Relaxed structures from a DFT study of interstitial W in HfO2 (P42/nmc)

They can include metastable forms and reference structures, such as a clean host or a free molecule. Learned potentials proposed many of the starting structures, and made any amorphous part.

A periodic cell (Hf48O96W, charge +5, atomic moments summing to 0.9 μB), relaxed in r2SCAN:
145
Lattice="0 -7.1528 10.4038 7.1528 -10.7293 0 7.1528 10.7293 0" pbc="T T T"
O 8.141 -6.184 0.239
O 4.373 -2.773 0.216
O 4.397 4.574 0.222
O 8.185 7.969 0.22
O 4.51 -6.341 0.268
O 7.986 -2.622 0.301
O 11.67 -2.628 0.303
O 7.964 0.884 0.279
O 11.714 0.881 0.28
O 8.037 4.403 0.27
O 0.844 0.871 0.57
O 4.573 0.931 0.598
Hf 7.866 -7.834 1.313
Hf 4.472 -4.57 1.286
Hf 8.042 -4.387 1.305
Hf 11.627 -4.378 1.323
Hf 0.708 -1.13 1.3
Hf 4.64 -1.122 1.284
Hf 11.586 -0.872 1.349
W 2.703 0.91 1.331
Hf 8.082 2.648 1.333
Hf 11.592 2.64 1.34
Hf 4.678 2.937 1.304
Hf 8.05 6.169 1.29
Hf 8.067 -0.869 1.351
O 9.864 -7.945 2.069
O 2.665 -0.949 2.1
O 6.254 -4.486 2.333
O 2.687 -4.414 2.302
O 6.267 6.257 2.331
O 6.209 -8.113 2.396
O 9.831 -4.503 2.354
O 9.829 -0.913 2.376
O 6.287 -0.826 2.388
O 13.373 -0.826 2.395
O 6.314 2.638 2.4
O 9.834 2.676 2.355
O 8.374 -9.773 2.931
O 4.459 -6.257 2.868
O 8.029 -6.333 2.886
O 8.041 -2.689 2.887
O 11.62 -2.691 2.892
O 0.871 -2.623 2.866
O 4.486 -2.615 2.858
O 4.151 0.901 2.948
O 8.059 0.885 2.893
O 11.599 0.884 2.893
O 4.499 4.429 2.882
O 8.062 4.486 2.87
Hf 6.236 -9.836 3.935
Hf 2.685 -6.308 3.926
Hf 6.233 -6.247 3.942
Hf 9.839 -6.159 3.918
Hf 2.68 -2.779 3.903
Hf 6.255 -2.68 3.946
Hf 9.826 -2.637 3.913
Hf 6.26 0.885 3.929
Hf 9.826 0.891 3.924
Hf 6.294 4.48 3.949
Hf 13.404 -2.681 3.956
Hf 2.678 0.887 4.373
O 2.678 -4.51 4.893
O 6.248 -4.469 4.949
O 6.17 -0.889 4.947
O 9.829 2.642 4.94
O 6.34 -11.614 4.95
O 6.319 -8.047 4.959
O 9.844 -7.934 4.986
O 13.424 -4.469 4.953
O 9.835 -4.418 4.952
O 2.674 -1.006 5
O 9.833 -0.872 4.976
O 6.19 2.677 4.956
O 4.575 -9.842 5.44
O 7.939 0.881 5.44
O 4.492 -6.287 5.471
O 8.045 -6.205 5.489
O 11.63 -6.199 5.489
O 0.873 -2.725 5.469
O 4.484 -2.725 5.461
O 8.018 -2.649 5.472
O 11.658 -2.648 5.476
O 8.016 4.44 5.474
O 8.091 -9.834 5.583
O 4.42 0.893 5.586
Hf 8.037 -11.698 6.543
Hf 4.539 -8.081 6.505
Hf 8.044 -7.975 6.527
Hf 11.619 -7.969 6.521
Hf 0.822 -4.481 6.494
Hf 4.539 -4.476 6.496
Hf 8.062 -4.427 6.502
Hf 11.608 -4.422 6.505
Hf 4.481 -0.967 6.54
Hf 8.054 -0.881 6.519
Hf 11.628 -0.877 6.519
Hf 7.982 2.64 6.501
O 2.68 -4.526 7.448
O 2.683 -8.012 7.475
O 6.269 -0.916 7.548
O 9.839 -0.752 7.535
O 9.835 -11.744 7.577
O 6.249 -11.646 7.553
O 6.3 -8.074 7.562
O 9.834 -8.046 7.579
O 9.835 -4.487 7.563
O 6.313 -4.426 7.552
O 13.358 -4.433 7.556
O 6.216 2.648 7.558
O 0.785 -6.261 8.05
O 4.578 -6.251 8.05
O 8.04 -13.449 8.076
O 8.071 -9.902 8.124
O 4.484 -9.795 8.052
O 8.048 -6.278 8.093
O 11.619 -6.284 8.092
O 4.476 -2.724 8.071
O 8.097 -2.63 8.067
O 11.58 -2.639 8.069
O 4.444 0.819 8.127
O 8.041 0.933 8.055
Hf 2.68 -6.254 8.681
Hf 6.231 -13.403 9.07
Hf 2.691 -9.961 9.07
Hf 6.281 -9.864 9.076
Hf 9.835 -9.777 9.124
Hf 6.314 -6.256 9.138
Hf 9.831 -6.287 9.092
Hf 13.352 -6.271 9.132
Hf 9.836 -2.782 9.131
Hf 6.288 -2.654 9.061
Hf 2.679 -2.566 9.097
Hf 6.238 0.869 9.066
O 6.253 -11.636 10.14
O 6.142 -8.069 10.144
O 13.522 -8.081 10.149
O 2.684 -4.795 10.127
O 6.179 -4.435 10.148
O 9.854 -0.997 10.101
O 6.295 -0.891 10.138
O 6.375 -15.192 10.151
O 9.82 -11.537 10.153
O 9.838 -8.013 10.2
O 2.759 -7.692 10.154
O 9.839 -4.542 10.182

A periodic cell (Hf20O40W, charge +5, atomic moments summing to 0.9 μB), relaxed in r2SCAN:
61
Lattice="3.5764 7.1528 -5.2019 3.5764 7.1528 5.2019 7.1528 -3.5764 -5.2019" pbc="T T T"
O 9.961 2.836 -8.011
O 8.066 4.454 -7.236
Hf 10.021 4.438 -6.518
Hf 6.263 4.533 -6.339
O 13.457 9.821 -5.602
O 6.288 2.65 -5.46
O 9.738 2.711 -5.473
O 9.866 6.241 -5.446
O 6.233 6.36 -5.435
O 4.446 4.482 -5.079
O 8.1 8.072 -5.135
O 8.149 0.836 -4.679
O 7.875 4.524 -4.677
O 11.585 8.26 -4.58
Hf 8.025 -1.021 -3.987
Hf 11.625 6.236 -3.976
Hf 4.49 6.26 -3.955
Hf 8.015 6.381 -3.991
Hf 7.975 9.832 -3.95
Hf 4.401 2.716 -3.935
Hf 8.017 2.68 -3.905
Hf 11.598 9.834 -3.111
O 6.268 -0.855 -2.852
O 9.893 2.592 -2.919
O 2.618 2.689 -2.864
O 6.138 2.757 -2.906
O 6.244 6.06 -2.888
O 9.768 6.215 -2.855
O 6.219 10.033 -2.894
O 9.656 9.693 -2.795
O 4.378 0.862 -2.552
O 4.256 4.489 -2.492
O 7.871 8.011 -2.498
O 4.598 8.084 -2.494
O 8.205 11.605 -2.495
O 11.546 8.066 -2.034
O 7.991 1.234 -1.937
O 8.045 4.121 -1.94
Hf 5.935 4.577 -1.489
Hf 6.527 11.512 -1.49
Hf 6.003 0.691 -1.441
Hf 2.652 0.891 -1.437
Hf 10.03 4.676 -1.435
Hf 9.597 8.081 -1.31
Hf 6.234 8.043 -1.242
Hf 2.616 4.4 -1.137
W 8.018 2.678 -0.585
O 6.158 2.694 -0.385
O 6.326 6.199 -0.281
O 6.135 9.885 -0.285
O 2.646 2.577 -0.23
O 9.744 6.277 -0.244
O 0.779 0.867 0.071
O 4.433 4.456 0.12
O 4.496 8.004 0.139
O 7.963 8.082 0.139
O 8.042 4.255 0.617
Hf 7.99 6.275 1.231
Hf 4.482 6.219 1.269
O 6.262 6.25 2.336
O 4.501 8.075 2.651

A periodic cell (Hf20O40W, charge +6), relaxed in HSE06:
61
Lattice="3.5764 7.1528 -5.2019 3.5764 7.1528 5.2019 7.1528 -3.5764 -5.2019" pbc="T T T"
O 9.75 2.651 -7.905
O 8.012 4.46 -7.598
Hf 9.872 4.447 -6.53
Hf 6.238 4.536 -6.476
O 6.053 6.502 -5.559
O 6.237 2.695 -5.408
O 9.826 2.687 -5.388
O 9.83 6.292 -5.383
O 13.494 9.836 -5.357
O 8.005 0.977 -5.118
O 8.024 4.494 -5.071
O 11.609 8.147 -5.059
O 4.456 4.364 -5.042
O 7.836 8.018 -4.75
O 4.407 8.011 -4.61
Hf 7.82 -0.651 -4.003
Hf 8.059 2.734 -4
Hf 11.673 6.374 -3.966
Hf 4.641 2.62 -3.878
Hf 4.196 5.933 -3.855
Hf 8.349 6.085 -3.864
W 6.135 7.92 -3.93
Hf 8.202 10.021 -3.884
Hf 11.582 9.812 -3.812
O 6.264 6.195 -3.227
O 6.21 9.631 -3.136
O 2.732 2.636 -2.962
O 6.273 -1.03 -2.775
O 6.376 2.674 -2.768
O 9.736 2.668 -2.769
O 9.935 6.277 -2.744
O 9.82 9.773 -2.741
O 8.094 0.761 -2.48
O 4.606 0.881 -2.384
O 4.476 4.433 -2.397
O 8.037 4.569 -2.416
O 11.625 8.006 -2.437
O 8.003 11.572 -2.424
O 4.738 7.783 -2.28
O 7.824 7.903 -2.341
Hf 2.699 0.896 -1.739
Hf 6.388 0.863 -1.363
Hf 6.258 4.35 -1.263
Hf 2.64 4.433 -1.273
Hf 9.775 4.446 -1.321
Hf 9.797 8.052 -1.338
Hf 6.253 11.709 -1.277
Hf 6.269 8.009 -0.905
O 2.456 2.448 -0.338
O 6.127 9.906 -0.321
O 6.097 2.608 -0.177
O 6.268 6.116 -0.231
O 9.821 6.23 -0.195
O 8.027 4.343 0.174
O 4.343 4.457 0.174
O 8.041 8.004 0.283
O 4.455 8.051 0.286
Hf 8.04 6.097 1.286
Hf 4.346 6.263 1.317
O 6.239 6.24 2.29
O 4.381 7.954 2.834

A periodic cell (Hf20O40W, charge +5, net moment 1 μB), relaxed in HSE06:
61
Lattice="3.5764 7.1528 -5.2019 3.5764 7.1528 5.2019 7.1528 -3.5764 -5.2019" pbc="T T T"
O 9.793 2.737 -7.932
O 9.764 6.061 -7.945
O 7.948 4.449 -7.591
Hf 9.729 4.427 -6.497
Hf 6.222 4.454 -6.454
O 6.306 6.571 -5.502
O 6.262 2.648 -5.396
O 9.788 2.633 -5.401
O 9.815 6.218 -5.379
O 13.442 9.728 -5.398
O 8.035 4.422 -5.052
O 8.014 0.858 -5.049
O 4.566 4.417 -5.029
O 11.526 8.084 -4.989
O 8.133 8.053 -4.726
W 6.251 8.026 -3.964
Hf 7.786 -0.786 -3.865
Hf 4.575 2.643 -3.914
Hf 8.022 2.639 -3.948
Hf 4.249 6.021 -3.885
Hf 8.249 6.073 -3.882
Hf 11.595 6.328 -3.929
Hf 8.238 10.017 -3.881
Hf 11.608 9.802 -3.84
O 6.235 6.144 -3.166
O 6.239 9.924 -3.198
O 2.691 2.618 -2.948
O 9.741 2.576 -2.798
O 6.303 2.727 -2.798
O 9.848 6.405 -2.753
O 9.847 9.743 -2.715
O 7.944 0.786 -2.391
O 4.572 0.875 -2.421
O 4.42 4.438 -2.4
O 8.099 4.518 -2.395
O 4.829 8.05 -2.437
O 7.648 8.038 -2.424
O 11.683 8.011 -2.386
O 8.051 11.597 -2.397
Hf 2.653 0.858 -1.796
Hf 6.261 4.411 -1.372
Hf 6.204 11.615 -1.377
Hf 9.896 8.014 -1.294
Hf 6.245 0.894 -1.21
Hf 2.68 4.383 -1.242
Hf 9.792 4.402 -1.217
Hf 6.238 8.013 -0.914
O 2.654 2.318 -0.321
O 6.294 6.121 -0.26
O 6.197 9.908 -0.261
O 6.197 2.725 -0.191
O 9.812 6.225 -0.176
O 8.105 4.365 0.213
O 4.359 4.468 0.166
O 4.439 8.018 0.231
O 8.033 8.007 0.239
O 0.805 0.83 0.448
Hf 8.022 6.123 1.273
Hf 4.315 6.233 1.286
O 6.197 6.258 2.254
O 4.313 8.011 2.772

A periodic cell (Hf20O40W, charge +4), relaxed in HSE06:
61
Lattice="3.5764 7.1528 -5.2019 3.5764 7.1528 5.2019 7.1528 -3.5764 -5.2019" pbc="T T T"
O 9.802 2.741 -7.95
O 9.793 6.033 -7.977
O 7.95 4.449 -7.586
Hf 6.222 4.424 -6.457
Hf 9.728 4.436 -6.511
O 6.297 6.585 -5.467
O 6.255 2.629 -5.413
O 9.792 2.654 -5.415
O 9.827 6.199 -5.4
O 13.415 9.687 -5.415
O 8.012 4.429 -5.051
O 8.034 0.86 -5.049
O 4.606 4.431 -5.02
O 11.497 8.066 -4.971
O 8.195 8.056 -4.753
Hf 7.847 -0.816 -3.885
Hf 8.022 2.644 -3.942
Hf 4.55 2.667 -3.919
Hf 4.286 6.061 -3.899
Hf 8.194 6.11 -3.893
Hf 11.567 6.313 -3.919
W 6.245 8.026 -3.94
Hf 11.611 9.799 -3.86
Hf 8.2 9.977 -3.896
O 6.233 6.071 -3.102
O 6.243 9.991 -3.13
O 2.674 2.601 -2.939
O 9.754 2.555 -2.826
O 6.29 2.751 -2.829
O 9.829 6.431 -2.784
O 9.837 9.745 -2.735
O 7.92 0.813 -2.39
O 4.577 0.869 -2.409
O 4.395 4.412 -2.402
O 8.125 4.493 -2.388
O 4.838 8.04 -2.423
O 7.649 8.035 -2.412
O 11.681 8.015 -2.383
O 8.073 11.622 -2.4
Hf 2.654 0.859 -1.784
Hf 6.265 4.436 -1.426
Hf 6.197 11.588 -1.429
Hf 9.894 8.005 -1.31
Hf 6.238 0.91 -1.182
Hf 2.675 4.409 -1.241
Hf 9.803 4.383 -1.185
Hf 6.242 8.01 -0.893
O 2.636 2.313 -0.285
O 6.223 2.761 -0.212
O 6.276 6.109 -0.245
O 9.8 6.247 -0.2
O 6.225 9.918 -0.248
O 8.142 4.379 0.237
O 4.322 4.454 0.173
O 4.46 8.017 0.247
O 8.017 8.008 0.256
O 0.727 0.825 0.429
Hf 8.052 6.135 1.284
Hf 4.339 6.212 1.285
O 6.214 6.278 2.263
O 4.31 8.013 2.783

A periodic cell (Hf20O40W, charge +3, net moment 1 μB), relaxed in HSE06:
61
Lattice="3.5764 7.1528 -5.2019 3.5764 7.1528 5.2019 7.1528 -3.5764 -5.2019" pbc="T T T"
O 9.782 2.728 -8.018
O 7.976 4.465 -7.571
Hf 9.819 4.425 -6.582
Hf 6.244 4.464 -6.433
O 6.223 2.622 -5.451
O 9.833 2.673 -5.456
O 9.827 6.18 -5.421
O 6.257 6.397 -5.421
O 13.425 9.735 -5.446
O 8.058 0.889 -5.019
O 4.531 4.409 -5.014
O 7.999 4.407 -5.019
O 11.524 8.05 -4.978
O 8.11 8.019 -4.868
Hf 7.865 -0.794 -3.901
Hf 4.514 2.645 -3.913
Hf 8.023 2.647 -3.935
Hf 4.308 6.078 -3.912
Hf 8.184 6.091 -3.904
Hf 11.608 6.291 -3.917
W 6.243 8.021 -3.914
Hf 11.605 9.8 -3.893
Hf 8.173 9.955 -3.908
O 6.24 6.156 -2.951
O 6.236 9.891 -2.963
O 2.672 2.588 -2.88
O 9.777 2.555 -2.854
O 6.271 2.746 -2.852
O 6.199 -1.018 -2.801
O 9.85 6.33 -2.805
O 9.852 9.742 -2.807
O 7.95 0.829 -2.384
O 4.532 0.887 -2.392
O 4.395 4.438 -2.396
O 8.099 4.475 -2.383
O 4.629 8.02 -2.41
O 7.85 8.03 -2.401
O 11.654 7.999 -2.372
O 8.081 11.597 -2.395
Hf 2.653 0.862 -1.624
Hf 6.242 4.434 -1.395
Hf 9.81 8.026 -1.38
Hf 6.229 11.593 -1.397
Hf 6.238 0.866 -1.222
Hf 2.656 4.403 -1.231
Hf 9.808 4.433 -1.222
Hf 6.24 8.011 -1.006
O 2.661 2.48 -0.225
O 6.212 2.718 -0.239
O 6.27 6.144 -0.227
O 9.805 6.271 -0.219
O 6.213 9.882 -0.231
O 8.111 4.402 0.229
O 4.377 4.469 0.185
O 4.5 8.02 0.248
O 0.808 0.858 0.319
O 7.976 8.008 0.254
Hf 4.379 6.231 1.287
Hf 8.016 6.16 1.29
O 6.221 6.291 2.322
O 4.357 7.995 2.801

A periodic cell (Hf20O40W, charge +2), relaxed in HSE06:
61
Lattice="3.5764 7.1528 -5.2019 3.5764 7.1528 5.2019 7.1528 -3.5764 -5.2019" pbc="T T T"
O 9.791 2.712 -8.017
O 8.018 4.502 -7.559
Hf 9.848 4.458 -6.579
Hf 6.272 4.481 -6.437
O 6.231 2.652 -5.457
O 9.871 2.711 -5.458
O 9.833 6.208 -5.425
O 6.269 6.352 -5.371
O 13.431 9.778 -5.443
O 8.08 0.938 -4.998
O 4.511 4.429 -5.011
O 8.021 4.423 -5
O 11.548 8.063 -4.961
O 8.107 8.046 -4.943
Hf 7.909 -0.766 -3.902
Hf 4.508 2.658 -3.909
Hf 8.048 2.68 -3.901
Hf 4.343 6.119 -3.911
Hf 8.188 6.128 -3.904
Hf 11.65 6.295 -3.902
W 6.263 8.045 -3.906
Hf 11.625 9.835 -3.912
Hf 8.179 9.974 -3.91
O 9.821 2.605 -2.853
O 6.276 2.758 -2.851
O 6.261 6.2 -2.87
O 6.26 9.887 -2.865
O 6.219 -0.932 -2.803
O 2.692 2.631 -2.835
O 9.877 6.296 -2.803
O 9.883 9.803 -2.814
O 4.525 0.921 -2.398
O 7.993 0.876 -2.37
O 4.423 4.474 -2.388
O 8.107 4.486 -2.372
O 4.568 8.04 -2.445
O 11.656 8.014 -2.355
O 7.955 8.05 -2.441
O 8.099 11.617 -2.389
Hf 2.682 0.893 -1.494
Hf 6.254 4.485 -1.371
Hf 9.825 8.057 -1.376
Hf 6.268 11.61 -1.372
Hf 6.247 0.887 -1.24
Hf 2.673 4.457 -1.235
Hf 9.851 4.478 -1.24
Hf 6.261 8.05 -1.118
O 2.682 2.587 -0.166
O 6.244 2.739 -0.24
O 6.288 6.207 -0.214
O 9.842 6.307 -0.223
O 6.233 9.889 -0.21
O 4.436 4.511 0.191
O 8.123 4.455 0.239
O 7.998 8.039 0.226
O 4.522 8.055 0.223
O 0.844 0.892 0.254
Hf 8.024 6.224 1.299
Hf 4.437 6.283 1.29
O 6.252 6.309 2.365
O 4.419 8.02 2.801

A periodic cell (Hf20O40W, charge +6), relaxed in DD-RSH-CAM:
61
Lattice="3.5764 7.1528 -5.2019 3.5764 7.1528 5.2019 7.1528 -3.5764 -5.2019" pbc="T T T"
O 9.751 2.651 -7.907
O 8.011 4.461 -7.596
Hf 9.867 4.445 -6.528
Hf 6.239 4.532 -6.472
O 6.066 6.51 -5.56
O 6.236 2.692 -5.41
O 9.824 2.687 -5.389
O 9.828 6.29 -5.386
O 13.496 9.835 -5.362
O 8.004 0.974 -5.114
O 8.026 4.49 -5.066
O 11.608 8.146 -5.059
O 4.459 4.367 -5.039
O 7.834 8.021 -4.731
O 4.425 8.009 -4.599
Hf 7.817 -0.651 -4.003
Hf 8.056 2.73 -4.001
Hf 11.671 6.372 -3.968
Hf 4.639 2.621 -3.881
Hf 4.191 5.929 -3.856
Hf 8.348 6.081 -3.866
W 6.144 7.925 -3.93
Hf 8.207 10.023 -3.882
Hf 11.585 9.812 -3.813
O 6.263 6.209 -3.24
O 6.211 9.628 -3.153
O 2.73 2.632 -2.967
O 6.27 -1.029 -2.777
O 6.374 2.673 -2.769
O 9.734 2.666 -2.771
O 9.932 6.278 -2.748
O 9.825 9.773 -2.745
O 8.089 0.759 -2.475
O 4.602 0.884 -2.38
O 4.475 4.435 -2.394
O 8.037 4.57 -2.414
O 11.627 8.006 -2.435
O 8.004 11.571 -2.42
O 4.746 7.79 -2.283
O 7.818 7.906 -2.335
Hf 2.695 0.896 -1.742
Hf 6.38 0.863 -1.36
Hf 2.639 4.435 -1.271
Hf 6.257 4.352 -1.261
Hf 9.774 4.445 -1.323
Hf 9.799 8.052 -1.339
Hf 6.253 11.705 -1.274
Hf 6.269 8.008 -0.904
O 2.459 2.443 -0.344
O 6.128 9.905 -0.324
O 6.098 2.612 -0.178
O 6.269 6.117 -0.234
O 9.825 6.229 -0.197
O 8.027 4.343 0.176
O 4.343 4.456 0.178
O 4.458 8.05 0.287
O 8.039 8.003 0.288
Hf 8.038 6.095 1.286
Hf 4.344 6.263 1.316
O 6.237 6.241 2.288
O 4.378 7.953 2.835

A periodic cell (Hf20O40W, charge +5, net moment 1 μB), relaxed in DD-RSH-CAM:
61
Lattice="3.5764 7.1528 -5.2019 3.5764 7.1528 5.2019 7.1528 -3.5764 -5.2019" pbc="T T T"
O 9.793 2.743 -7.936
O 9.764 6.056 -7.949
O 7.944 4.449 -7.583
Hf 9.722 4.429 -6.496
Hf 6.22 4.451 -6.452
O 6.305 6.574 -5.511
O 6.263 2.645 -5.401
O 9.787 2.637 -5.407
O 9.812 6.22 -5.38
O 13.443 9.735 -5.398
O 8.014 0.857 -5.045
O 4.567 4.416 -5.024
O 8.036 4.424 -5.049
O 11.526 8.085 -4.983
O 8.133 8.054 -4.721
Hf 8.022 2.639 -3.952
W 6.249 8.026 -3.969
Hf 7.788 -0.79 -3.866
Hf 4.576 2.643 -3.914
Hf 4.252 6.024 -3.884
Hf 8.249 6.076 -3.883
Hf 11.594 6.328 -3.928
Hf 8.236 10.016 -3.879
Hf 11.607 9.802 -3.836
O 6.236 6.147 -3.176
O 6.239 9.921 -3.206
O 2.691 2.615 -2.952
O 9.74 2.575 -2.804
O 6.305 2.728 -2.803
O 9.849 6.409 -2.755
O 9.846 9.738 -2.718
O 7.95 0.782 -2.39
O 4.575 0.876 -2.417
O 4.421 4.442 -2.398
O 8.092 4.521 -2.393
O 7.639 8.036 -2.421
O 11.688 8.01 -2.378
O 4.838 8.051 -2.433
O 8.05 11.592 -2.394
Hf 2.654 0.858 -1.795
Hf 6.259 4.402 -1.367
Hf 6.208 11.624 -1.372
Hf 9.904 8.012 -1.293
Hf 6.252 0.89 -1.215
Hf 2.682 4.387 -1.24
Hf 9.785 4.406 -1.222
Hf 6.238 8.014 -0.913
O 2.654 2.315 -0.329
O 6.295 6.118 -0.267
O 6.195 9.912 -0.267
O 6.195 2.718 -0.191
O 9.814 6.224 -0.177
O 8.105 4.364 0.219
O 4.357 4.467 0.172
O 4.44 8.019 0.234
O 8.032 8.006 0.241
O 0.803 0.829 0.455
Hf 8.021 6.123 1.274
Hf 4.314 6.233 1.285
O 6.196 6.262 2.25
O 4.312 8.01 2.778

A periodic cell (Hf20O40W, charge +4), relaxed in DD-RSH-CAM:
61
Lattice="3.5764 7.1528 -5.2019 3.5764 7.1528 5.2019 7.1528 -3.5764 -5.2019" pbc="T T T"
O 9.802 2.742 -7.955
O 9.792 6.03 -7.982
O 7.947 4.449 -7.581
Hf 6.221 4.42 -6.456
Hf 9.724 4.438 -6.512
O 6.296 6.594 -5.468
O 6.256 2.626 -5.417
O 9.792 2.656 -5.419
O 9.823 6.198 -5.399
O 13.419 9.688 -5.418
O 8.034 0.859 -5.044
O 4.609 4.43 -5.016
O 8.011 4.43 -5.046
O 11.494 8.066 -4.966
O 8.191 8.057 -4.746
Hf 7.849 -0.819 -3.884
Hf 8.022 2.644 -3.943
Hf 4.549 2.666 -3.919
Hf 4.288 6.062 -3.9
Hf 8.191 6.112 -3.892
Hf 11.568 6.313 -3.918
W 6.245 8.026 -3.94
Hf 11.611 9.799 -3.86
Hf 8.198 9.975 -3.897
O 6.232 6.076 -3.111
O 6.243 9.987 -3.138
O 2.675 2.596 -2.943
O 9.754 2.552 -2.832
O 6.29 2.753 -2.834
O 9.829 6.433 -2.788
O 9.837 9.744 -2.74
O 7.921 0.81 -2.387
O 4.579 0.871 -2.404
O 4.394 4.415 -2.401
O 8.124 4.496 -2.385
O 4.847 8.04 -2.423
O 7.64 8.034 -2.412
O 11.683 8.015 -2.378
O 8.074 11.618 -2.4
Hf 2.655 0.86 -1.785
Hf 6.264 4.434 -1.428
Hf 6.199 11.591 -1.431
Hf 9.898 8.003 -1.31
Hf 6.239 0.908 -1.181
Hf 2.676 4.412 -1.24
Hf 9.802 4.384 -1.183
Hf 6.242 8.011 -0.893
O 2.635 2.306 -0.287
O 6.277 6.107 -0.251
O 6.224 9.919 -0.254
O 6.219 2.76 -0.214
O 9.804 6.247 -0.199
O 8.145 4.379 0.243
O 4.319 4.454 0.178
O 4.464 8.017 0.251
O 8.013 8.008 0.26
O 0.731 0.825 0.437
Hf 8.052 6.136 1.284
Hf 4.34 6.213 1.285
O 6.215 6.283 2.258
O 4.31 8.012 2.789

A periodic cell (Hf20O40W, charge +3, net moment 1 μB), relaxed in DD-RSH-CAM:
61
Lattice="3.5764 7.1528 -5.2019 3.5764 7.1528 5.2019 7.1528 -3.5764 -5.2019" pbc="T T T"
O 9.782 2.73 -8.024
O 7.975 4.466 -7.566
Hf 9.817 4.425 -6.585
Hf 6.243 4.463 -6.431
O 6.223 2.62 -5.456
O 9.834 2.675 -5.461
O 9.825 6.18 -5.423
O 6.256 6.4 -5.425
O 13.427 9.735 -5.449
O 8.06 0.888 -5.013
O 4.533 4.409 -5.008
O 7.997 4.407 -5.013
O 11.522 8.05 -4.973
O 8.108 8.019 -4.861
Hf 7.867 -0.795 -3.9
Hf 4.514 2.645 -3.913
Hf 8.023 2.647 -3.935
Hf 4.31 6.079 -3.913
Hf 8.182 6.092 -3.903
Hf 11.608 6.291 -3.917
W 6.242 8.021 -3.914
Hf 11.605 9.8 -3.892
Hf 8.172 9.953 -3.908
O 6.24 6.158 -2.959
O 6.236 9.889 -2.97
O 2.672 2.584 -2.885
O 9.777 2.553 -2.859
O 6.271 2.749 -2.857
O 6.2 -1.019 -2.807
O 9.849 6.331 -2.811
O 9.852 9.739 -2.813
O 7.95 0.827 -2.381
O 4.533 0.888 -2.387
O 4.394 4.44 -2.394
O 8.099 4.477 -2.379
O 4.632 8.02 -2.406
O 7.846 8.03 -2.397
O 11.656 7.998 -2.367
O 8.082 11.594 -2.393
Hf 2.654 0.862 -1.626
Hf 6.242 4.434 -1.396
Hf 9.812 8.025 -1.383
Hf 6.229 11.593 -1.399
Hf 6.238 0.865 -1.22
Hf 2.657 4.405 -1.229
Hf 9.808 4.434 -1.22
Hf 6.24 8.011 -1.004
O 2.661 2.477 -0.23
O 6.209 2.719 -0.243
O 6.271 6.143 -0.233
O 9.807 6.272 -0.221
O 6.212 9.883 -0.236
O 8.113 4.402 0.234
O 4.375 4.468 0.191
O 0.809 0.858 0.326
O 4.504 8.02 0.253
O 7.972 8.008 0.259
Hf 4.379 6.231 1.287
Hf 8.016 6.16 1.29
O 6.221 6.296 2.318
O 4.357 7.994 2.806

A periodic cell (Hf20O40W, charge +2), relaxed in DD-RSH-CAM:
61
Lattice="3.5764 7.1528 -5.2019 3.5764 7.1528 5.2019 7.1528 -3.5764 -5.2019" pbc="T T T"
O 9.791 2.714 -8.024
O 8.017 4.502 -7.554
Hf 9.846 4.459 -6.58
Hf 6.271 4.479 -6.436
O 6.23 2.65 -5.462
O 9.871 2.712 -5.463
O 9.831 6.207 -5.428
O 6.268 6.353 -5.375
O 13.433 9.778 -5.447
O 8.082 0.938 -4.992
O 4.511 4.429 -5.005
O 8.019 4.423 -4.993
O 11.547 8.062 -4.956
O 8.106 8.046 -4.938
Hf 7.911 -0.767 -3.902
Hf 4.508 2.658 -3.909
Hf 8.048 2.68 -3.901
Hf 4.344 6.121 -3.911
Hf 8.186 6.13 -3.903
Hf 11.65 6.294 -3.902
W 6.263 8.045 -3.906
Hf 11.625 9.835 -3.913
Hf 8.177 9.972 -3.911
O 9.822 2.603 -2.858
O 6.276 2.76 -2.856
O 6.261 6.202 -2.875
O 6.26 9.886 -2.87
O 6.219 -0.933 -2.809
O 2.692 2.628 -2.839
O 9.877 6.297 -2.809
O 9.883 9.801 -2.821
O 4.525 0.921 -2.392
O 7.992 0.874 -2.367
O 4.422 4.477 -2.385
O 8.108 4.489 -2.368
O 4.569 8.041 -2.442
O 7.954 8.05 -2.438
O 11.657 8.013 -2.35
O 8.1 11.614 -2.386
Hf 2.682 0.893 -1.494
Hf 6.254 4.485 -1.373
Hf 9.827 8.057 -1.377
Hf 6.269 11.609 -1.374
Hf 6.247 0.886 -1.238
Hf 2.673 4.458 -1.234
Hf 9.851 4.478 -1.238
Hf 6.261 8.05 -1.118
O 2.683 2.585 -0.169
O 6.242 2.739 -0.244
O 6.289 6.207 -0.219
O 9.845 6.308 -0.226
O 6.233 9.889 -0.216
O 4.436 4.511 0.197
O 8.125 4.455 0.244
O 7.995 8.04 0.23
O 4.525 8.055 0.228
O 0.845 0.893 0.26
Hf 8.024 6.224 1.299
Hf 4.438 6.283 1.29
O 6.252 6.313 2.361
O 4.419 8.019 2.807
